Relaxed structures: Ca2CdO3

Films of Ca2CdO3 with (10-10) faces were cut to different thicknesses. Each has the bulk's composition, and bare surfaces. Indices refer to the conventional cell of the ordered crystal (P-3m1). On the cubic axes of the simpler crystal in which Ca and Cd aren't told apart, (10-10) is of the type {211}. The in-plane lattice was held at the bulk's, and all atoms relaxed.

Ca2CdO3 (P-3m1), relaxed in HSE06 (VASP):
{"group": "P-3m1", "cell": {"a": 3.393, "c": 8.183}, "sites": [["Ca", "2d", "1/3", "2/3", 0.33], ["Cd", "1a", 0, 0, 0], ["O", "1b", 0, 0, 0.5], ["O", "2d", "1/3", "2/3", 0.8336]]}

The (10-10) surface of Ca2CdO3 (P-3m1), 5.9 Å film, relaxed in HSE06 (VASP):
12
Lattice="3.3932 0 0 0 8.1832 0 0 0 17.8791" pbc="T T F"
O 0 0.385 6.227
Ca 0 2.47 6.793
Cd 1.697 8.075 7.398
O 1.697 3.779 7.486
Ca 0 5.314 8.199
O 0 1.604 8.948
O 1.697 6.579 8.932
Ca 1.697 2.869 9.68
O 0 4.404 10.393
Cd 0 0.108 10.481
Ca 1.697 5.713 11.086
O 1.697 7.798 11.652

The (10-10) surface of Ca2CdO3 (P-3m1), 5.9 Å film, relaxed in PBEsol (VASP):
12
Lattice="3.3803 0 0 0 8.1039 0 0 0 17.8791" pbc="T T F"
O 0 0.363 6.228
Ca 0 2.457 6.778
O 1.69 3.746 7.507
Cd 1.69 8.051 7.453
Ca 0 5.284 8.208
O 0 1.575 8.903
O 1.69 6.529 8.976
Ca 1.69 2.82 9.671
Cd 0 0.053 10.426
O 0 4.358 10.372
Ca 1.69 5.647 11.101
O 1.69 7.741 11.651

The (10-10) surface of Ca2CdO3 (P-3m1), 5.9 Å film, relaxed in r2SCAN (VASP):
12
Lattice="3.3963 0 0 0 8.1732 0 0 0 17.8791" pbc="T T F"
O 0 0.372 6.223
Ca 0 2.479 6.761
Cd 1.698 8.122 7.446
O 1.698 3.785 7.493
Ca 0 5.326 8.198
O 0 1.582 8.907
O 1.698 6.591 8.972
Ca 1.698 2.847 9.681
Cd 0 0.051 10.433
O 0 4.388 10.386
Ca 1.698 5.694 11.118
O 1.698 7.801 11.656

The (10-10) surface of Ca2CdO3 (P-3m1), 8.8 Å film, relaxed in HSE06 (VASP):
18
Lattice="3.3932 0 0 0 8.1832 0 0 0 20.8066" pbc="T T F"
Ca 0 2.803 6.705
O 0 7.221 6.653
O 1.697 3.955 7.397
Cd 1.697 8.179 7.485
Ca 0 5.619 8.205
O 0 1.497 8.429
O 1.697 6.824 9.439
Ca 1.697 2.744 9.536
Cd 0 0 10.403
O 0 4.092 10.403
Ca 1.697 5.44 11.27
O 1.697 1.359 11.368
O 0 6.686 12.377
Ca 0 2.564 12.601
Cd 1.697 0.005 13.321
O 1.697 4.228 13.41
Ca 0 5.38 14.102
O 0 0.963 14.153

The (10-10) surface of Ca2CdO3 (P-3m1), 8.8 Å film, relaxed in PBEsol (VASP):
18
Lattice="3.3803 0 0 0 8.1039 0 0 0 20.8066" pbc="T T F"
O 0 7.154 6.648
Ca 0 2.743 6.713
O 1.69 3.903 7.414
Cd 1.69 0.013 7.501
Ca 0 5.562 8.211
O 0 1.479 8.459
O 1.69 6.743 9.428
Ca 1.69 2.717 9.542
Cd 0 0 10.403
O 0 4.052 10.403
Ca 1.69 5.387 11.265
O 1.69 1.361 11.379
O 0 6.625 12.348
Ca 0 2.542 12.595
Cd 1.69 8.091 13.306
O 1.69 4.201 13.392
Ca 0 5.361 14.094
O 0 0.949 14.158

The (10-10) surface of Ca2CdO3 (P-3m1), 8.8 Å film, relaxed in r2SCAN (VASP):
18
Lattice="3.3963 0 0 0 8.1732 0 0 0 20.8066" pbc="T T F"
O 0 7.217 6.638
Ca 0 2.761 6.692
O 1.698 3.934 7.397
Cd 1.698 0.006 7.492
Ca 0 5.599 8.197
O 0 1.483 8.451
O 1.698 6.807 9.424
Ca 1.698 2.738 9.538
Cd 0 0 10.403
O 0 4.087 10.403
Ca 1.698 5.435 11.268
O 1.698 1.366 11.383
O 0 6.691 12.355
Ca 0 2.574 12.609
Cd 1.698 8.167 13.315
O 1.698 4.239 13.409
Ca 0 5.412 14.115
O 0 0.956 14.168

The (10-10) surface of Ca2CdO3 (P-3m1), 11.7 Å film, relaxed in HSE06 (VASP):
24
Lattice="3.3932 0 0 0 8.1832 0 0 0 23.7341" pbc="T T F"
Ca 0 2.806 6.687
O 0 7.227 6.653
O 1.697 3.951 7.388
Cd 1.697 8.178 7.486
Ca 0 5.625 8.218
O 0 1.514 8.424
O 1.697 6.812 9.43
Ca 1.697 2.76 9.505
O 0 4.118 10.4
Cd 0 8.181 10.393
Ca 1.697 5.488 11.327
O 1.697 1.344 11.364
Ca 0 2.695 12.407
O 0 6.839 12.37
Cd 1.697 0.002 13.341
O 1.697 4.065 13.334
Ca 0 5.424 14.229
O 0 1.371 14.304
O 1.697 6.669 15.31
Ca 1.697 2.558 15.516
Cd 0 0.005 16.248
O 0 4.232 16.346
Ca 1.697 5.377 17.047
O 1.697 0.957 17.081

The (10-10) surface of Ca2CdO3 (P-3m1), 11.7 Å film, relaxed in PBEsol (VASP):
24
Lattice="3.3803 0 0 0 8.1039 0 0 0 23.7341" pbc="T T F"
Ca 0 2.75 6.698
O 0 7.165 6.653
O 1.69 3.903 7.41
Cd 1.69 0.017 7.507
Ca 0 5.57 8.227
O 0 1.5 8.455
O 1.69 6.728 9.425
Ca 1.69 2.736 9.516
O 0 4.079 10.41
Cd 0 8.1 10.395
Ca 1.69 5.439 11.329
O 1.69 1.336 11.37
Ca 0 2.665 12.405
O 0 6.768 12.364
Cd 1.69 0.004 13.339
O 1.69 4.025 13.324
Ca 0 5.367 14.218
O 0 1.376 14.309
O 1.69 6.604 15.279
Ca 1.69 2.534 15.508
Cd 0 8.086 16.227
O 0 4.201 16.324
Ca 1.69 5.354 17.036
O 1.69 0.939 17.081

The (10-10) surface of Ca2CdO3 (P-3m1), 11.7 Å film, relaxed in r2SCAN (VASP):
24
Lattice="3.3963 0 0 0 8.1732 0 0 0 23.7341" pbc="T T F"
O 0 7.221 6.642
Ca 0 2.761 6.676
O 1.698 3.926 7.391
Cd 1.698 0.004 7.493
Ca 0 5.599 8.213
O 0 1.497 8.447
O 1.698 6.789 9.417
Ca 1.698 2.752 9.508
O 0 4.113 10.399
Cd 0 8.165 10.39
Ca 1.698 5.484 11.328
O 1.698 1.343 11.372
Ca 0 2.69 12.407
O 0 6.83 12.362
Cd 1.698 0.008 13.344
O 1.698 4.061 13.335
Ca 0 5.421 14.226
O 0 1.384 14.317
O 1.698 6.676 15.287
Ca 1.698 2.574 15.521
Cd 0 8.169 16.241
O 0 4.247 16.343
O 1.698 0.953 17.092
Ca 1.698 5.412 17.059
